Computed properties of PtMn2Ni2 (P4/m)

PtMn2Ni2 was derived from PtNi4 (I4/m) by making a 1 + 1 superlattice of Ni and Mn (001) planes.

Structure relaxed by r2SCAN in the program VASP. Also run on that structure: PBEsol+SOC (VASP). Relaxed separately: PBEsol (VASP) and the machine-learned potential PET-OMat-S.

Computing times, on virtual CPUs of a shared Intel Xeon server
Method | k-points | One run
r2SCAN (VASP) | 8×5×5 | not given
PBEsol (VASP) | 8×5×5 | not given
PBEsol+SOC (VASP) | 8×5×5 | not given
TPSS (Quantum ESPRESSO) | 8×5×5 | 7.5 min on 16 CPUs
MS-B86bl (VASP) | 8×5×5 | not given
PET-OMat-S | n/a | under 1 s on 1 CPU
PBEsol+DMFT (w2dynamics) | 10×6×6 | not given
One run is the wall time to compute the 10-atom cell from scratch, at fixed geometry with those k-points, plus any analysis of its bands, orbitals and charges, which differs between methods. DMFT's k-points and times are for primitive cells, which can have fewer atoms, and one run covers its bands and all the iterations of its loop.

r2SCAN tends to overstate a metal's moments. The formation energy's elemental references include antiferromagnetic fcc Mn. Optical values are for the mean permittivity over polarisations, from direct transitions, broadened by 0.1 eV or more, and lack excitons, local fields and phonons. They have a k-mesh of their own (12×8×8), which can leave them a few per cent off. Free electrons have Gaussian fillings of 0.2 eV here, and an assumed damping of 0.1 eV. In tests on known metals, the reflectance of orange or red light was typically 5 points off, but up to 30 in coloured ones such as copper and gold. In tests on known crystals, the index and extinction at 193 nm were typically 0.1 off, and at times 0.6. The spins were started parallel, and another order may lie lower.

The crystal is tetragonal (P4/m). Its primitive cell in POSCAR format:
PtMn2Ni2
1.0
0 0 -3.4468
0 -6.1381 0
-6.1381 0 0
Mn Ni Pt
4 4 2
Direct
0 0.6133 0.8097
0 0.3867 0.1903
0 0.8097 0.3867
0 0.1903 0.6133
0.5 0.0987 0.3046
0.5 0.9013 0.6954
0.5 0.3046 0.9013
0.5 0.6954 0.0987
0 0 0
0.5 0.5 0.5

At 0 K, PET-OMat-S finds no imaginary vibration in a supercell of 80 atoms.

Property | r2SCAN | PBEsol | PBEsol+SOC | PET-OMat-S
Formation energy (eV/atom) | −0.360 | −0.110 | n/a | −0.184
Spin moment per atom (μB) | 1.85 | 1.66 | 1.69 | n/a
Volume per atom (Å³) | 12.99 | 12.38 | n/a | 12.94
Reflectance at 589 nm (%) | 53.7 | 59.4 | n/a | n/a
Refractive index at 589 nm | 3.04 | 3.25 | n/a | n/a
Extinction coefficient at 193 nm | 1.85 | 1.88 | n/a | n/a

It has no band gap in r2SCAN. In GPAW, PBEsol gives a refractive index at 589 nm of 2.98 (while in VASP it gives 3.25). Dynamical mean-field theory (PBEsol+DMFT in w2dynamics; U = 6 eV and J = 0.76 eV on Mn d; U = 8.5 eV and J = 0.93 eV on Ni d) describes the paramagnet at 600 K. Such results depend on U and J. The paramagnet is a bad metal, in which d electrons of Mn scatter too strongly to form quasiparticles, so it has no mass enhancement. It has unscreened d moments of up to 3.7 μB.